Relaxed structures: LaCoO3

In LaCoO3, one La atom in 8 was replaced by Y, Zr or Ce. All runs used one cell of 40 atoms, in which the atoms and the lattice relaxed.

LaCoO3 (R-3c), relaxed in HSE06 (our DFT code):
{"group": "R-3c", "cell": {"a": 5.394, "c": 12.951}, "sites": [["Co", "6b", 0, 0, 0], ["La", "6a", 0, 0, 0.25], ["O", "18e", 0, 0.4473, 0.25]]}

LaCoO3 (R-3c), relaxed in r2SCAN+SOC (our DFT code):
{"group": "R-3c", "cell": {"a": 5.423, "c": 12.973}, "sites": [["Co", "6b", 0, 0, 0], ["La", "6a", 0, 0, 0.25], ["O", "18e", 0, 0.4447, 0.25]]}

Y substituting for La in LaCoO3 (R-3c), 1 in 8, relaxed in HSE06 (our DFT code):
{"group": "R32", "cell": {"a": 10.77, "c": 12.882}, "sites": [["Co", "6c", 0, 0, 0.2514], ["Co", "18f", 0.0024, 0.5011, 0.2493], ["La", "3a", 0, 0, 0], ["La", "9d", 0, 0.4994, 0], ["La", "9e", 0, 0.4996, 0.5], ["O", "9d", 0, 0.2236, 0], ["O", "9d", 0, 0.7217, 0], ["O", "9e", 0, 0.279, 0.5], ["O", "9e", 0, 0.7869, 0.5], ["O", "18f", 0.0538, 0.1632, 0.6631], ["O", "18f", 0.0564, 0.8889, 0.1674], ["Y", "3b", 0, 0, 0.5]]}

Y substituting for La in LaCoO3 (R-3c), 1 in 8, relaxed in PBEsol (VASP):
{"group": "R32", "cell": {"a": 10.792, "c": 12.73}, "sites": [["Co", "6c", 0, 0, 0.2512], ["Co", "18f", 0.0022, 0.5008, 0.2493], ["La", "3a", 0, 0, 0], ["La", "9d", 0, 0.4996, 0], ["La", "9e", 0, 0.5005, 0.5], ["O", "9d", 0, 0.2207, 0], ["O", "9d", 0, 0.7193, 0], ["O", "9e", 0, 0.2826, 0.5], ["O", "9e", 0, 0.7891, 0.5], ["O", "18f", 0.0503, 0.162, 0.6617], ["O", "18f", 0.0538, 0.8863, 0.1677], ["Y", "3b", 0, 0, 0.5]]}

Y substituting for La in LaCoO3 (R-3c), 1 in 8, relaxed in r2SCAN (our DFT code):
{"group": "R32", "cell": {"a": 10.826, "c": 12.897}, "sites": [["Co", "6c", 0, 0, 0.2515], ["Co", "18f", 0.0025, 0.5011, 0.2493], ["La", "3a", 0, 0, 0], ["La", "9d", 0, 0.4995, 0], ["La", "9e", 0, 0.4999, 0.5], ["O", "9d", 0, 0.2227, 0], ["O", "9d", 0, 0.7208, 0], ["O", "9e", 0, 0.2803, 0.5], ["O", "9e", 0, 0.7879, 0.5], ["O", "18f", 0.0523, 0.1625, 0.6622], ["O", "18f", 0.0554, 0.8879, 0.1675], ["Y", "3b", 0, 0, 0.5]]}

Y substituting for La in LaCoO3 (R-3c), 1 in 8, relaxed in LDA (our DFT code):
{"group": "R32", "cell": {"a": 10.682, "c": 12.62}, "sites": [["Co", "6c", 0, 0, 0.251], ["Co", "18f", 0.0022, 0.5008, 0.2493], ["La", "3a", 0, 0, 0], ["La", "9d", 0, 0.4996, 0], ["La", "9e", 0, 0.5004, 0.5], ["O", "9d", 0, 0.2223, 0], ["O", "9d", 0, 0.7208, 0], ["O", "9e", 0, 0.2812, 0.5], ["O", "9e", 0, 0.7879, 0.5], ["O", "18f", 0.0517, 0.1618, 0.6615], ["O", "18f", 0.0553, 0.8878, 0.1677], ["Y", "3b", 0, 0, 0.5]]}

Y substituting for La in LaCoO3 (R-3c), 1 in 8, relaxed in r2SCAN+SOC (our DFT code):
{"group": "R32", "cell": {"a": 10.827, "c": 12.897}, "sites": [["Co", "6c", 0, 0, 0.2515], ["Co", "18f", 0.0025, 0.5011, 0.2493], ["La", "3a", 0, 0, 0], ["La", "9d", 0, 0.4995, 0], ["La", "9e", 0, 0.4999, 0.5], ["O", "9d", 0, 0.2227, 0], ["O", "9d", 0, 0.7208, 0], ["O", "9e", 0, 0.2804, 0.5], ["O", "9e", 0, 0.7879, 0.5], ["O", "18f", 0.0523, 0.1625, 0.6622], ["O", "18f", 0.0554, 0.8879, 0.1675], ["Y", "3b", 0, 0, 0.5]]}
